Relaxed structures: SnSi5C4Ge2

The amount of P in SnSi5C4Ge2 was varied, by putting it in place of one Ge atom (3-fold site) in cells of 48 and 24 atoms. In each cell the atoms and the lattice relaxed.

P substituting for Ge (3-fold site) in SnSi5C4Ge2 (P3m1), 12.5% P, relaxed in PBEsol (GPAW):
{"group": "P3m1", "cell": {"a": 6.708, "c": 17.459}, "sites": [["C", "1b", "1/3", "2/3", 0.3241], ["C", "1b", "1/3", "2/3", 0.8088], ["C", "1c", "2/3", "1/3", 0.1837], ["C", "1c", "2/3", "1/3", 0.6696], ["C", "3d", 0.1666, 0.3332, 0.6698], ["C", "3d", 0.1671, 0.3343, 0.1832], ["C", "3d", 0.3331, 0.1665, 0.3239], ["C", "3d", 0.3339, 0.167, 0.8085], ["Ge", "1a", 0, 0, 0.4916], ["Ge", "3d", 0.5001, 0.0003, 0.4914], ["Ge", "3d", 0.5002, 0.0004, 0.0056], ["P", "1a", 0, 0, 0.0164], ["Si", "1a", 0, 0, 0.3546], ["Si", "1b", "1/3", "2/3", 0.2149], ["Si", "1b", "1/3", "2/3", 0.7023], ["Si", "1c", "2/3", "1/3", 0.0754], ["Si", "1c", "2/3", "1/3", 0.5617], ["Si", "3d", 0.0003, 0.5001, 0.3544], ["Si", "3d", 0.1655, 0.3309, 0.0749], ["Si", "3d", 0.1668, 0.3335, 0.5615], ["Si", "3d", 0.3327, 0.1663, 0.7023], ["Si", "3d", 0.3335, 0.1668, 0.2147], ["Sn", "1a", 0, 0, 0.857], ["Sn", "3d", 0.5002, 0.0003, 0.8565]]}

P substituting for Ge (3-fold site) in SnSi5C4Ge2 (P3m1), 25% P, relaxed in PBEsol (GPAW):
24
Lattice="3.3166 0 0 -1.6583 -2.8723 0 0 0 -35.8384" pbc="T T T"
Sn 0 0 -33.08
C 1.658 -0.957 -32.142
Si 1.658 -0.957 -30.324
C 0 -1.915 -29.708
Si 0 -1.915 -27.841
Ge 0 0 -26.546
Si 0 0 -24.148
C 1.658 -0.957 -23.606
Si 1.658 -0.957 -21.698
C 0 -1.915 -21.143
Si 0 -1.915 -19.253
Ge 0 0 -17.965
Sn 0 0 -15.352
C 1.658 -0.957 -14.495
Si 1.658 -0.957 -12.64
C 0 -1.915 -12.067
Si 0 -1.915 -10.179
Ge 0 0 -8.897
Si 0 0 -6.491
C 1.658 -0.957 -5.966
Si 1.658 -0.957 -4.049
C 0 -1.915 -3.496
Si 0 -1.915 -1.6
P 0 0 -0.497
